Relaxed structures: Ge4P2BrCl

In a sheet of Ge4P2BrCl, one Cl atom in 4 was replaced by S, Se or Te. All runs used one cell of 32 atoms, in which the atoms and the in-plane lattice relaxed.

A sheet of Ge4P2BrCl, relaxed in PBEsol (GPAW):
32
Lattice="7.3935 4.4425 0 -7.3935 4.4425 0 0 0 21.367" pbc="T T F"
Cl -3.697 4.278 6.588
Cl 0 4.278 6.588
Cl 3.697 4.278 6.588
Cl 0 8.72 6.588
Ge -1.848 2.961 7.689
Ge 1.848 2.961 7.689
Ge -1.848 7.403 7.689
Ge 1.848 7.403 7.689
Ge 0 1.574 9.421
Ge -3.697 6.017 9.421
Ge 0 6.017 9.421
Ge 3.697 6.017 9.421
P -5.545 4.497 9.612
P -1.848 4.497 9.612
P 1.848 4.497 9.612
P 5.545 4.497 9.612
P -3.697 2.272 11.719
P 0 2.272 11.719
P 3.697 2.272 11.719
P 0 6.714 11.719
Ge -5.545 3.793 11.905
Ge -1.848 3.793 11.905
Ge 1.848 3.793 11.905
Ge 5.545 3.793 11.905
Ge 0 0.711 13.629
Ge -3.697 5.154 13.629
Ge 0 5.154 13.629
Ge 3.697 5.154 13.629
Br -1.848 2.127 14.905
Br 1.848 2.127 14.905
Br -1.848 6.57 14.905
Br 1.848 6.57 14.905

S substituting for Cl in a sheet of Ge4P2BrCl, 1 in 4, relaxed in PBEsol (GPAW):
32
Lattice="7.3654 4.3773 0 -7.3654 4.3773 0 0 0 21.367" pbc="T T F"
Cl -3.734 4.264 6.577
Cl 3.734 4.264 6.577
Cl 0 8.622 6.565
S 0 4.371 6.681
Ge -1.628 2.992 7.591
Ge 1.628 2.992 7.591
Ge -1.896 7.29 7.621
Ge 1.896 7.29 7.621
Ge 0 1.544 9.399
Ge 0 5.89 9.405
Ge -3.672 5.951 9.406
Ge 3.672 5.951 9.406
P -5.516 4.423 9.588
P -1.856 4.408 9.628
P 1.856 4.408 9.628
P 5.516 4.423 9.588
P -3.675 2.201 11.745
P 0 2.235 11.719
P 3.675 2.201 11.745
P 0 6.556 11.739
Ge -5.525 3.712 11.882
Ge -1.843 3.741 11.914
Ge 1.843 3.741 11.914
Ge 5.525 3.712 11.882
Ge 0 0.665 13.615
Ge -3.685 5.046 13.667
Ge 3.685 5.046 13.667
Ge 0 5.052 13.696
Br -1.821 2.067 14.951
Br 1.821 2.067 14.951
Br -1.852 6.476 14.957
Br 1.852 6.476 14.957

Se substituting for Cl in a sheet of Ge4P2BrCl, 1 in 4, spin-polarized, relaxed in PBEsol (GPAW):
32
Lattice="7.3841 4.4036 0 -7.3841 4.4036 0 0 0 21.367" pbc="T T F"
Cl -3.732 4.25 6.595
Cl 3.732 4.25 6.595
Se 0 4.468 6.586
Cl 0 8.647 6.582
Ge -1.679 3.017 7.65
Ge 1.679 3.017 7.65
Ge -1.883 7.313 7.649
Ge 1.883 7.313 7.649
Ge 0 1.535 9.395
Ge 0 5.943 9.419
Ge -3.69 5.976 9.403
Ge 3.69 5.976 9.403
P -5.53 4.442 9.597
P 5.53 4.442 9.597
P -1.853 4.453 9.645
P 1.853 4.453 9.645
P -3.686 2.224 11.73
P 0 2.237 11.71
P 3.686 2.224 11.73
P 0 6.631 11.739
Ge -5.533 3.743 11.888
Ge -1.843 3.748 11.916
Ge 1.843 3.748 11.916
Ge 5.533 3.743 11.888
Ge 0 0.675 13.615
Ge -3.696 5.083 13.642
Ge 3.696 5.083 13.642
Ge 0 5.101 13.664
Br -1.834 2.082 14.926
Br 1.834 2.082 14.926
Br -1.851 6.507 14.939
Br 1.851 6.507 14.939

Te substituting for Cl in a sheet of Ge4P2BrCl, 1 in 4, spin-polarized, relaxed in PBEsol (GPAW):
32
Lattice="7.4046 4.4135 0 -7.4046 4.4135 0 0 0 21.367" pbc="T T F"
Te 0 4.602 6.402
Cl -3.768 4.224 6.599
Cl 3.768 4.224 6.599
Cl 0 8.637 6.591
Ge -1.753 3.017 7.673
Ge 1.753 3.017 7.673
Ge -1.852 7.296 7.673
Ge 1.852 7.296 7.673
Ge 0 1.541 9.396
Ge -3.71 5.979 9.406
Ge 3.71 5.979 9.406
Ge 0 5.971 9.453
P -5.551 4.448 9.607
P 5.551 4.448 9.607
P -1.852 4.469 9.645
P 1.852 4.469 9.645
P -3.7 2.235 11.727
P 0 2.236 11.711
P 3.7 2.235 11.727
P 0 6.664 11.762
Ge -5.545 3.76 11.901
Ge -1.846 3.75 11.916
Ge 1.846 3.75 11.916
Ge 5.545 3.76 11.901
Ge 0 0.683 13.625
Ge -3.71 5.098 13.637
Ge 3.71 5.098 13.637
Ge 0 5.113 13.669
Br -1.846 2.098 14.912
Br 1.846 2.098 14.912
Br -1.852 6.519 14.936
Br 1.852 6.519 14.936
